Relaxed structures: BaAl2SnO6

Hydrostatic pressure was applied to BaAl2SnO6. The atoms and the lattice relaxed at each pressure.

BaAl2SnO6 (P4/mmm), at 4 GPa, relaxed in PBEsol (VASP):
{"group": "P4/mmm", "cell": {"a": 3.771, "c": 7.334}, "sites": [["Al", "2g", 0, 0, 0.2567], ["Ba", "1c", 0.5, 0.5, 0], ["O", "1a", 0, 0, 0], ["O", "1b", 0, 0, 0.5], ["O", "4i", 0, 0.5, 0.2806], ["Sn", "1d", 0.5, 0.5, 0.5]]}

BaAl2SnO6 (P4/mmm), at 8 GPa, relaxed in PBEsol (VASP):
{"group": "P4/mmm", "cell": {"a": 3.746, "c": 7.288}, "sites": [["Al", "2g", 0, 0, 0.2562], ["Ba", "1c", 0.5, 0.5, 0], ["O", "1a", 0, 0, 0], ["O", "1b", 0, 0, 0.5], ["O", "4i", 0, 0.5, 0.2806], ["Sn", "1d", 0.5, 0.5, 0.5]]}

BaAl2SnO6 (P4/mmm), at 12 GPa, relaxed in PBEsol (VASP):
{"group": "P4/mmm", "cell": {"a": 3.723, "c": 7.246}, "sites": [["Al", "2g", 0, 0, 0.2558], ["Ba", "1c", 0.5, 0.5, 0], ["O", "1a", 0, 0, 0], ["O", "1b", 0, 0, 0.5], ["O", "4i", 0, 0.5, 0.2805], ["Sn", "1d", 0.5, 0.5, 0.5]]}

BaAl2SnO6 (P4/mmm), at 16 GPa, relaxed in PBEsol (VASP):
{"group": "P4/mmm", "cell": {"a": 3.701, "c": 7.207}, "sites": [["Al", "2g", 0, 0, 0.2554], ["Ba", "1c", 0.5, 0.5, 0], ["O", "1a", 0, 0, 0], ["O", "1b", 0, 0, 0.5], ["O", "4i", 0, 0.5, 0.2805], ["Sn", "1d", 0.5, 0.5, 0.5]]}
